Relaxed structures: TiSi2

A uniaxial stress strained TiSi2 along [001]. Positive strain is tensile. The atoms and the rest of the lattice relaxed, so that the only stress is the imposed one.

TiSi2 (Fddd), -1% uniaxial strain along [001], relaxed in PBE (VASP):
{"group": "Fddd", "origin": 2, "cell": {"a": 4.818, "b": 8.271, "c": 8.472}, "sites": [["Si", "16f", 0.125, 0.2885, 0.125], ["Ti", "8b", 0.125, 0.125, 0.625]]}

TiSi2 (Fddd), -2% uniaxial strain along [001], relaxed in PBE (VASP):
{"group": "Fddd", "origin": 2, "cell": {"a": 4.831, "b": 8.276, "c": 8.386}, "sites": [["Si", "16f", 0.125, 0.2888, 0.125], ["Ti", "8b", 0.125, 0.125, 0.625]]}

TiSi2 (Fddd), -3% uniaxial strain along [001], relaxed in PBE (VASP):
{"group": "Fddd", "origin": 2, "cell": {"a": 4.846, "b": 8.281, "c": 8.3}, "sites": [["Si", "16f", 0.125, 0.2892, 0.125], ["Ti", "8b", 0.125, 0.125, 0.625]]}

TiSi2 (Fddd), -3% uniaxial strain along [001], other dimensions held, relaxed in PBE (VASP):
{"group": "Fddd", "origin": 2, "cell": {"a": 4.806, "b": 8.268, "c": 8.3}, "sites": [["Si", "16f", 0.125, 0.289, 0.125], ["Ti", "8b", 0.125, 0.125, 0.625]]}
